Relaxed structures: HfPd9Sn2

In HfPd9Sn2, one Sn atom in 4 was replaced by Al, Zn or As. All runs used one cell of 24 atoms, in which the atoms and the lattice relaxed.

Al substituting for Sn in HfPd9Sn2 (P4/mmm), 1 in 4, relaxed in r2SCAN:
{"group": "I4mm", "cell": {"a": 5.629, "c": 23.785}, "sites": [["Al", "2a", 0, 0, 0.167], ["Hf", "2a", 0, 0, 0.001], ["Hf", "2a", 0, 0, 0.5015], ["Pd", "4b", 0, 0.5, 0.0008], ["Pd", "4b", 0, 0.5, 0.1664], ["Pd", "4b", 0, 0.5, 0.3331], ["Pd", "8c", 0.2466, 0.2466, 0.2479], ["Pd", "8c", 0.2468, 0.2468, 0.0839], ["Pd", "8c", 0.2499, 0.2499, 0.9183], ["Sn", "2a", 0, 0, 0.3321], ["Sn", "2a", 0, 0, 0.6667], ["Sn", "2a", 0, 0, 0.8307]]}

Al substituting for Sn in HfPd9Sn2 (P4/mmm), 1 in 4, relaxed in PBEsol:
{"group": "I4mm", "cell": {"a": 5.592, "c": 23.635}, "sites": [["Al", "2a", 0, 0, 0.1669], ["Hf", "2a", 0, 0, 0.0009], ["Hf", "2a", 0, 0, 0.5015], ["Pd", "4b", 0, 0.5, 0.0008], ["Pd", "4b", 0, 0.5, 0.1665], ["Pd", "4b", 0, 0.5, 0.3331], ["Pd", "8c", 0.2467, 0.2467, 0.2481], ["Pd", "8c", 0.247, 0.247, 0.0839], ["Pd", "8c", 0.2499, 0.2499, 0.9181], ["Sn", "2a", 0, 0, 0.3323], ["Sn", "2a", 0, 0, 0.6666], ["Sn", "2a", 0, 0, 0.831]]}

Zn substituting for Sn in HfPd9Sn2 (P4/mmm), 1 in 4, relaxed in r2SCAN:
{"group": "I4mm", "cell": {"a": 5.629, "c": 23.81}, "sites": [["Hf", "2a", 0, 0, 0.0011], ["Hf", "2a", 0, 0, 0.502], ["Pd", "4b", 0, 0.5, 0.0005], ["Pd", "4b", 0, 0.5, 0.1664], ["Pd", "4b", 0, 0.5, 0.3338], ["Pd", "8c", 0.2475, 0.2475, 0.0834], ["Pd", "8c", 0.2475, 0.2475, 0.2486], ["Pd", "8c", 0.2496, 0.2496, 0.9182], ["Sn", "2a", 0, 0, 0.3316], ["Sn", "2a", 0, 0, 0.6669], ["Sn", "2a", 0, 0, 0.8296], ["Zn", "2a", 0, 0, 0.167]]}

Zn substituting for Sn in HfPd9Sn2 (P4/mmm), 1 in 4, relaxed in PBEsol:
{"group": "I4mm", "cell": {"a": 5.592, "c": 23.633}, "sites": [["Hf", "2a", 0, 0, 0.0011], ["Hf", "2a", 0, 0, 0.502], ["Pd", "4b", 0, 0.5, 0.0006], ["Pd", "4b", 0, 0.5, 0.1665], ["Pd", "4b", 0, 0.5, 0.3336], ["Pd", "8c", 0.2474, 0.2474, 0.0835], ["Pd", "8c", 0.2475, 0.2475, 0.2485], ["Pd", "8c", 0.2497, 0.2497, 0.918], ["Sn", "2a", 0, 0, 0.3318], ["Sn", "2a", 0, 0, 0.6668], ["Sn", "2a", 0, 0, 0.83], ["Zn", "2a", 0, 0, 0.1668]]}

As substituting for Sn in HfPd9Sn2 (P4/mmm), 1 in 4, relaxed in r2SCAN:
{"group": "I4mm", "cell": {"a": 5.634, "c": 23.923}, "sites": [["As", "2a", 0, 0, 0.1739], ["Hf", "2a", 0, 0, 0.502], ["Hf", "2a", 0, 0, 0.9994], ["Pd", "4b", 0, 0.5, 0], ["Pd", "4b", 0, 0.5, 0.1658], ["Pd", "4b", 0, 0.5, 0.3326], ["Pd", "8c", 0.2483, 0.2483, 0.0821], ["Pd", "8c", 0.2495, 0.2495, 0.418], ["Pd", "8c", 0.25, 0.25, 0.2488], ["Sn", "2a", 0, 0, 0.3334], ["Sn", "2a", 0, 0, 0.6653], ["Sn", "2a", 0, 0, 0.8338]]}

As substituting for Sn in HfPd9Sn2 (P4/mmm), 1 in 4, relaxed in PBEsol:
{"group": "I4mm", "cell": {"a": 5.594, "c": 23.735}, "sites": [["As", "2a", 0, 0, 0.1712], ["Hf", "2a", 0, 0, 0.5015], ["Hf", "2a", 0, 0, 0.9996], ["Pd", "4b", 0, 0.5, 0.0004], ["Pd", "4b", 0, 0.5, 0.166], ["Pd", "4b", 0, 0.5, 0.3325], ["Pd", "8c", 0.2481, 0.2481, 0.0827], ["Pd", "8c", 0.2492, 0.2492, 0.2486], ["Pd", "8c", 0.2496, 0.2496, 0.418], ["Sn", "2a", 0, 0, 0.3334], ["Sn", "2a", 0, 0, 0.6657], ["Sn", "2a", 0, 0, 0.8335]]}
